Relaxed structures: In6N2P3Sb

In In6N2P3Sb, every In atom was replaced by Al or Ga. Each began in the structure of In6N2P3Sb, and the atoms and the lattice relaxed within its symmetry.

In6N2P3Sb (Pm), relaxed in LDA (SIESTA) (doubtful: the result may have an error that comes from the set-up or the analysis):
{"group": "Pm", "cell": {"a": 5.655, "b": 3.939, "c": 12.163, "beta": 90.26}, "sites": [["In", "1a", 0.0542, 0, 0.0229], ["In", "1a", 0.0574, 0, 0.3257], ["In", "1a", 0.9882, 0, 0.6475], ["In", "1b", 0.4193, 0.5, 0.8633], ["In", "1b", 0.4751, 0.5, 0.1718], ["In", "1b", 0.4802, 0.5, 0.4702], ["N", "1b", 0.2468, 0.5, 0.0235], ["N", "1b", 0.255, 0.5, 0.3226], ["P", "1a", 0.7518, 0, 0.1728], ["P", "1a", 0.7528, 0, 0.4763], ["P", "1b", 0.2612, 0.5, 0.6597], ["Sb", "1a", 0.7579, 0, 0.8436]]}

Al6N2P3Sb (Pm), relaxed in PBEsol (VASP) (doubtful: the result may have an error that comes from the set-up or the analysis):
{"group": "Pm", "cell": {"a": 5.114, "b": 3.6, "c": 11.308, "beta": 90.25}, "sites": [["Al", "1a", 0.069, 0, 0.3222], ["Al", "1a", 0.0765, 0, 0.0284], ["Al", "1a", 0.9884, 0, 0.6436], ["Al", "1b", 0.3911, 0.5, 0.8726], ["Al", "1b", 0.4615, 0.5, 0.1738], ["Al", "1b", 0.4702, 0.5, 0.4616], ["N", "1b", 0.2492, 0.5, 0.0306], ["N", "1b", 0.2564, 0.5, 0.3196], ["P", "1a", 0.7514, 0, 0.1711], ["P", "1a", 0.754, 0, 0.471], ["P", "1b", 0.271, 0.5, 0.6592], ["Sb", "1a", 0.7613, 0, 0.8462]]}

Ga6N2P3Sb (Pm), relaxed in PBEsol (VASP) (doubtful: the result may have an error that comes from the set-up or the analysis):
{"group": "Pm", "cell": {"a": 5.205, "b": 3.648, "c": 11.292, "beta": 90.31}, "sites": [["Ga", "1a", 0.0582, 0, 0.3247], ["Ga", "1a", 0.0587, 0, 0.0242], ["Ga", "1a", 0.9909, 0, 0.6447], ["Ga", "1b", 0.4127, 0.5, 0.8692], ["Ga", "1b", 0.4715, 0.5, 0.173], ["Ga", "1b", 0.4797, 0.5, 0.466], ["N", "1b", 0.248, 0.5, 0.0271], ["N", "1b", 0.2565, 0.5, 0.3216], ["P", "1a", 0.7508, 0, 0.172], ["P", "1a", 0.7533, 0, 0.4751], ["P", "1b", 0.2614, 0.5, 0.6596], ["Sb", "1a", 0.7584, 0, 0.8428]]}

Ga6N2P3Sb (Pm), relaxed in LDA (SIESTA) (doubtful: the result may have an error that comes from the set-up or the analysis):
{"group": "Pm", "cell": {"a": 5.191, "b": 3.634, "c": 11.239, "beta": 90.27}, "sites": [["Ga", "1a", 0.0583, 0, 0.3246], ["Ga", "1a", 0.0587, 0, 0.0245], ["Ga", "1a", 0.9897, 0, 0.6451], ["Ga", "1b", 0.414, 0.5, 0.8685], ["Ga", "1b", 0.472, 0.5, 0.1728], ["Ga", "1b", 0.4797, 0.5, 0.4661], ["N", "1b", 0.2481, 0.5, 0.027], ["N", "1b", 0.2561, 0.5, 0.3213], ["P", "1a", 0.7508, 0, 0.1722], ["P", "1a", 0.7531, 0, 0.475], ["P", "1b", 0.2609, 0.5, 0.6593], ["Sb", "1a", 0.7586, 0, 0.8436]]}
